Relaxed structures: GeO2

Films of GeO2 with (100) faces were cut to different thicknesses. Each has the bulk's composition, and bare surfaces. The in-plane lattice was held at the bulk's, and all atoms relaxed.

The (100) surface of GeO2 (P42/mnm), 4.5 Å film, relaxed in PBE (VASP):
6
Lattice="4.4858 0 0 0 2.9082 0 0 0 16.9745" pbc="T T F"
O 0.755 1.454 6.403
Ge 0.217 0 7.384
O 3.514 1.454 8.081
O 1.271 0 8.894
Ge 2.46 1.454 9.591
O 2.998 0 10.572

The (100) surface of GeO2 (P42/mnm), 6.7 Å film, relaxed in PBE (VASP):
9
Lattice="4.4858 0 0 0 2.9082 0 0 0 19.2176" pbc="T T F"
O 0.617 1.454 6.393
Ge 0.081 0 7.381
O 3.457 1.454 8.147
O 1.303 0 8.794
Ge 2.243 1.454 9.609
O 3.183 0 10.424
O 1.028 1.454 11.071
Ge 4.405 0 11.837
O 3.869 1.454 12.825

The (100) surface of GeO2 (P42/mnm), 9.0 Å film, relaxed in PBE (VASP):
12
Lattice="4.4858 0 0 0 2.9082 0 0 0 21.4607" pbc="T T F"
O 0.678 1.454 6.383
Ge 0.147 0 7.374
O 3.529 1.454 8.146
O 1.369 0 8.783
Ge 2.314 1.454 9.603
O 3.178 0 10.458
O 0.935 1.454 11.003
Ge 0.071 0 11.858
O 3.612 1.454 12.677
O 1.286 0 13.314
Ge 2.39 1.454 14.087
O 2.921 0 15.078

The (100) surface of GeO2 (P42/mnm), 11.2 Å film, relaxed in PBE (VASP):
15
Lattice="4.4858 0 0 0 2.9082 0 0 0 23.7038" pbc="T T F"
O 0.612 1.454 6.38
Ge 0.083 0 7.373
O 3.468 1.454 8.149
O 1.309 0 8.778
Ge 2.249 1.454 9.601
O 3.113 0 10.459
O 0.874 1.454 10.995
Ge 0 0 11.852
O 3.612 1.454 12.708
O 1.373 0 13.244
Ge 2.237 1.454 14.102
O 3.177 0 14.925
O 1.018 1.454 15.555
Ge 4.403 0 16.331
O 3.873 1.454 17.323
